Relaxed structures: CdZn5O6

A uniaxial stress strained CdZn5O6 along [100]. Positive strain is tensile. Indices refer to the conventional cell of the ordered crystal (Cm). On the hexagonal axes of the simpler crystal in which Zn and Cd aren't told apart, [100] is of the type <10-12>. The atoms and the rest of the lattice relaxed, so that the only stress is the imposed one.

CdZn5O6 (Cm), -2% uniaxial strain along [100], relaxed in PBE (VASP):
{"group": "Cm", "cell": {"a": 12.041, "b": 3.353, "c": 8.004, "beta": 104.54}, "sites": [["Cd", "2a", 0.3865, 0, 0.2717], ["O", "2a", 0.001, 0, 0.3615], ["O", "2a", 0.0958, 0.5, 0.0722], ["O", "2a", 0.148, 0.5, 0.6856], ["O", "2a", 0.2554, 0, 0.4207], ["O", "2a", 0.3115, 0, 0.9909], ["O", "2a", 0.4298, 0.5, 0.738], ["Zn", "2a", 0.0578, 0, 0.6149], ["Zn", "2a", 0.1147, 0, 0.2216], ["Zn", "2a", 0.218, 0.5, 0.9374], ["Zn", "2a", 0.2751, 0.5, 0.564], ["Zn", "2a", 0.4458, 0, 0.8822]]}

CdZn5O6 (Cm), -1% uniaxial strain along [100], relaxed in PBE (VASP):
{"group": "Cm", "cell": {"a": 12.164, "b": 3.343, "c": 7.974, "beta": 104.61}, "sites": [["Cd", "2a", 0.3866, 0, 0.2734], ["O", "2a", 0.0013, 0, 0.361], ["O", "2a", 0.0957, 0.5, 0.0707], ["O", "2a", 0.1483, 0.5, 0.6854], ["O", "2a", 0.255, 0, 0.4195], ["O", "2a", 0.312, 0, 0.991], ["O", "2a", 0.4295, 0.5, 0.7366], ["Zn", "2a", 0.0577, 0, 0.6156], ["Zn", "2a", 0.1145, 0, 0.2216], ["Zn", "2a", 0.2183, 0.5, 0.9383], ["Zn", "2a", 0.2748, 0.5, 0.5646], ["Zn", "2a", 0.4457, 0, 0.8827]]}

CdZn5O6 (Cm), +1% uniaxial strain along [100], relaxed in PBE (VASP):
{"group": "Cm", "cell": {"a": 12.41, "b": 3.324, "c": 7.911, "beta": 104.77}, "sites": [["Cd", "2a", 0.3866, 0, 0.2768], ["O", "2a", 0.0019, 0, 0.3598], ["O", "2a", 0.0957, 0.5, 0.0679], ["O", "2a", 0.1488, 0.5, 0.685], ["O", "2a", 0.2543, 0, 0.4174], ["O", "2a", 0.313, 0, 0.9911], ["O", "2a", 0.429, 0.5, 0.734], ["Zn", "2a", 0.0576, 0, 0.617], ["Zn", "2a", 0.114, 0, 0.2216], ["Zn", "2a", 0.2188, 0.5, 0.94], ["Zn", "2a", 0.2743, 0.5, 0.566], ["Zn", "2a", 0.4454, 0, 0.8838]]}

CdZn5O6 (Cm), +2% uniaxial strain along [100], relaxed in PBE (VASP):
{"group": "Cm", "cell": {"a": 12.533, "b": 3.316, "c": 7.875, "beta": 104.85}, "sites": [["Cd", "2a", 0.3867, 0, 0.2785], ["O", "2a", 0.002, 0, 0.3591], ["O", "2a", 0.0957, 0.5, 0.0667], ["O", "2a", 0.1489, 0.5, 0.6847], ["O", "2a", 0.2541, 0, 0.4165], ["O", "2a", 0.3134, 0, 0.991], ["O", "2a", 0.4289, 0.5, 0.7329], ["Zn", "2a", 0.0576, 0, 0.6176], ["Zn", "2a", 0.1138, 0, 0.2217], ["Zn", "2a", 0.219, 0.5, 0.9409], ["Zn", "2a", 0.274, 0.5, 0.5667], ["Zn", "2a", 0.4453, 0, 0.8844]]}

CdZn5O6 (Cm), +2% uniaxial strain along [100], other dimensions held, relaxed in PBE (VASP):
{"group": "Cm", "cell": {"a": 12.533, "b": 3.333, "c": 7.953, "beta": 104.97}, "sites": [["Cd", "2a", 0.3866, 0, 0.2776], ["O", "2a", 0.002, 0, 0.3596], ["O", "2a", 0.0958, 0.5, 0.0675], ["O", "2a", 0.1491, 0.5, 0.6849], ["O", "2a", 0.2544, 0, 0.4168], ["O", "2a", 0.3133, 0, 0.9915], ["O", "2a", 0.4291, 0.5, 0.7335], ["Zn", "2a", 0.0575, 0, 0.617], ["Zn", "2a", 0.1137, 0, 0.222], ["Zn", "2a", 0.2187, 0.5, 0.9401], ["Zn", "2a", 0.274, 0.5, 0.566], ["Zn", "2a", 0.4451, 0, 0.884]]}
